Relaxed structures: Mg2MnCl6

Sheets with different numbers of layers were taken from layered Mg2MnCl6, stacked as in the bulk. Each sheet stands free in vacuum, and its atoms and in-plane lattice relaxed.

Mg2MnCl6 (C2/m), spin-polarized, relaxed in rVV10:
{"group": "C2/m", "cell": {"a": 13.18, "b": 3.671, "c": 8.59, "beta": 103.41}, "sites": [["Cl", "4i", 0.0321, 0, 0.3047], ["Cl", "4i", 0.1374, 0.5, 0.0332], ["Cl", "4i", 0.1985, 0.5, 0.6352], ["Mg", "4i", 0.1668, 0.5, 0.3341], ["Mn", "2a", 0, 0, 0]]}

A sheet of Mg2MnCl6 (C2/m), 1 layer, spin-polarized, relaxed in r2SCAN+rVV10:
9
Lattice="3.6348 0 0 -1.8174 9.447 0 0 0 15.791" pbc="T T F"
Cl 0 2.122 6.515
Cl 1.817 5.251 6.529
Cl 0 8.373 6.507
Mn 0 0 7.895
Mg 1.817 3.155 7.892
Mg 0 6.292 7.899
Cl 1.817 1.075 9.284
Cl 0 4.196 9.262
Cl 1.817 7.325 9.276

A sheet of Mg2MnCl6 (C2/m), 1 layer, spin-polarized, relaxed in rVV10:
9
Lattice="3.6679 0 0 -1.8339 9.5292 0 0 0 15.791" pbc="T T F"
Cl 0 2.14 6.502
Cl 1.834 5.297 6.517
Cl 0 8.445 6.495
Mn 0 0 7.895
Mg 1.834 3.182 7.892
Mg 0 6.347 7.899
Cl 1.834 1.084 9.296
Cl 0 4.232 9.274
Cl 1.834 7.389 9.289

A sheet of Mg2MnCl6 (C2/m), 2 layers, spin-polarized, relaxed in r2SCAN+rVV10:
18
Lattice="3.6351 0 0 -1.8176 9.4479 0 0 0 21.5649" pbc="T T F"
Cl 0 2.121 6.48
Cl 1.818 5.249 6.494
Cl 0 8.372 6.472
Mg 1.818 3.154 7.857
Mg 0 6.291 7.863
Mn -1.818 9.446 7.861
Cl 1.818 1.073 9.246
Cl 0 4.196 9.227
Cl 1.818 7.325 9.239
Cl 0 2.075 12.319
Cl 1.818 5.27 12.326
Cl 0 8.4 12.338
Mn 1.818 3.149 13.704
Mg 0 6.304 13.702
Mg 1.818 9.441 13.708
Cl 1.818 1.027 15.085
Cl 0 4.223 15.093
Cl 1.818 7.346 15.07

A sheet of Mg2MnCl6 (C2/m), 2 layers, spin-polarized, relaxed in rVV10:
18
Lattice="3.6691 0 0 -1.8345 9.5324 0 0 0 21.5649" pbc="T T F"
Cl 0 2.139 6.49
Cl 1.835 5.297 6.505
Cl 0 8.447 6.483
Mg 1.835 3.182 7.878
Mg 0 6.348 7.885
Mn 1.835 9.53 7.884
Cl 1.835 1.083 9.28
Cl 0 4.232 9.26
Cl 1.835 7.39 9.273
Cl 0 2.093 12.285
Cl 1.835 5.318 12.292
Cl 0 8.476 12.305
Mn 1.835 3.178 13.68
Mg 0 6.361 13.68
Mg 1.835 9.526 13.687
Cl 1.835 1.036 15.075
Cl 0 4.261 15.082
Cl 1.835 7.411 15.06
